Monoclinic V4S3Se3Te2 from first principles

V4S3Se3Te2 was built from Mo4S3Se3Te2 (Pm; itself made from W2Se3Te by substitution) by replacing Mo by V.

PBE+D3(BJ): plane-wave DFT (VASP), gave the structure
LAK: meta-GGA DFT (VASP), at the PBE+D3(BJ) geometry

Computing times, on virtual CPUs of a shared server
Method | k-points | One run
PBE+D3(BJ) (VASP) | 6×10×3 | 4.5 min on 8 CPUs
LAK (VASP) | 6×10×3 | 12 min on 12 CPUs
One run is the wall time to compute the 12-atom cell from scratch, at fixed geometry with those k-points, plus any analysis of its bands, orbitals and charges, which differs between methods.

The density of states is a broadened average over interpolated bands, and can be 20% or more from the value at the Fermi level itself. The formation energy's elemental references include the S8 molecule. Bulk V4S3Se3Te2 was computed with parallel spins. At its relaxed geometry under PBE+D3(BJ), one antiparallel start ends about 35 meV per magnetic atom higher, and no other order was tried.

The crystal is monoclinic (Pm). Its primitive cell in POSCAR format:
V4S3Se3Te2
1.0
5.688 0 0.0056
0 -3.2902 0
-0.0129 0 -12.3251
S Se V Te
3 3 4 2
Direct
0.9996 0 0.3668
0.4993 0.5 0.3669
0.8352 0.5 0.8748
0.9979 0 0.1213
0.3342 0 0.8887
0.4994 0.5 0.1218
0.9957 0 0.7656
0.3324 0 0.2538
0.5058 0.5 0.7653
0.8329 0.5 0.254
0.3336 0 0.6125
0.834 0.5 0.6084

Method | Formation energy (eV/atom) | Spin moment per atom (μB) | Volume per atom (Å³) | Density of states within 0.4 eV of E_F (states/eV per atom)
PBE+D3(BJ) | −0.694 | 0.26 | 19.22 | 0.59
LAK | n/a | 0.32 | n/a | 0.34

It has no band gap in PBE+D3(BJ), and the states at the Fermi level are mainly V d.